Relaxed structures: Na3Li2F5

In Na3Li2F5, every Li atom was replaced by Cu, Ag or In. Each began in the structure of Na3Li2F5, and the atoms and the lattice relaxed within its symmetry.

Na3Li2F5 (I4/mmm), unstable to distortion according to a learned potential, relaxed in PBEsol (VASP):
{"group": "I4/mmm", "cell": {"a": 3.167, "c": 21.685}, "sites": [["F", "2a", 0, 0, 0], ["F", "4e", 0, 0, 0.2078], ["F", "4e", 0, 0, 0.3902], ["Li", "4e", 0, 0, 0.2943], ["Na", "2b", 0, 0, 0.5], ["Na", "4e", 0, 0, 0.1071]]}

Na3In2F5 (I4/mmm), held on the lattice of Na3Li2F5, relaxed in PBEsol (VASP):
{"group": "I4/mmm", "cell": {"a": 3.167, "c": 21.685}, "sites": [["F", "2a", 0, 0, 0], ["F", "4e", 0, 0, 0.173], ["F", "4e", 0, 0, 0.4058], ["In", "4e", 0, 0, 0.2952], ["Na", "2b", 0, 0, 0.5], ["Na", "4e", 0, 0, 0.0873]]}
